Relaxed structures: OsSbSe

Films of OsSbSe with (001) faces were cut to different thicknesses. Each has the bulk's composition, and bare surfaces. Indices refer to the conventional cell of the ordered crystal (P21/c). The in-plane lattice was held at the bulk's, and all atoms relaxed.

OsSbSe (P21/c), relaxed in PBEsol (VASP):
{"group": "P2_1/c", "cell": {"a": 6.382, "b": 6.307, "c": 6.424, "beta": 113.02}, "sites": [["Os", "4e", 0.2875, 0.5062, 0.8008], ["Sb", "4e", 0.1443, 0.1365, 0.8797], ["Se", "4e", 0.3492, 0.6339, 0.1835]]}

The (001) surface of OsSbSe (P21/c), 5.9 Å film, relaxed in PBEsol (VASP):
12
Lattice="6.3818 0 0 0 6.3068 0 0 0 17.4779" pbc="T T F"
Sb 4.017 4.12 6.766
Se 0.776 5.512 6.849
Os 2.944 6.266 7.515
Sb 5.315 0.994 7.644
Se 2.146 2.306 7.635
Os 6.284 3.345 7.621
Se 5.594 4.001 9.843
Sb 2.425 5.313 9.834
Os 1.455 2.962 9.857
Os 4.796 0.04 9.962
Se 0.582 0.795 10.629
Sb 3.723 2.187 10.712

The (001) surface of OsSbSe (P21/c), 8.8 Å film, relaxed in PBEsol (VASP):
18
Lattice="6.3818 0 0 0 6.3068 0 0 0 20.4277" pbc="T T F"
Sb 3.95 4.072 6.689
Se 0.556 5.458 6.893
Os 2.771 6.289 7.151
Se 2.021 2.282 7.554
Os 6.166 3.278 7.648
Sb 5.113 0.882 7.935
Sb 2.663 5.399 9.534
Os 1.534 3.096 9.906
Se 5.653 3.987 9.854
Os 4.95 6.249 10.522
Se 0.831 0.834 10.574
Sb 3.821 2.245 10.894
Sb 1.371 4.035 12.493
Os 0.318 0.125 12.78
Se 4.463 5.435 12.874
Os 3.713 3.135 13.277
Se 5.928 2.304 13.534
Sb 2.534 0.919 13.738

The (001) surface of OsSbSe (P21/c), 11.8 Å film, relaxed in PBEsol (VASP):
24
Lattice="6.3818 0 0 0 6.3068 0 0 0 23.3775" pbc="T T F"
Sb 3.946 4.077 6.679
Se 0.55 5.468 6.883
Os 2.772 6.3 7.127
Se 2.017 2.29 7.553
Os 6.16 3.287 7.647
Sb 5.105 0.896 7.941
Sb 2.662 5.421 9.512
Se 5.655 4.007 9.845
Os 1.543 3.101 9.911
Os 4.953 6.274 10.511
Se 0.845 0.837 10.602
Sb 3.841 2.296 10.965
Sb 1.387 4.011 12.413
Se 4.383 5.47 12.776
Os 0.275 0.033 12.866
Se 5.954 2.3 13.532
Os 3.685 3.206 13.466
Sb 2.565 0.886 13.865
Sb 0.123 5.411 15.436
Os 5.449 3.02 15.73
Se 3.211 4.017 15.825
Os 2.456 0.007 16.251
Se 4.678 0.839 16.494
Sb 1.282 2.23 16.699
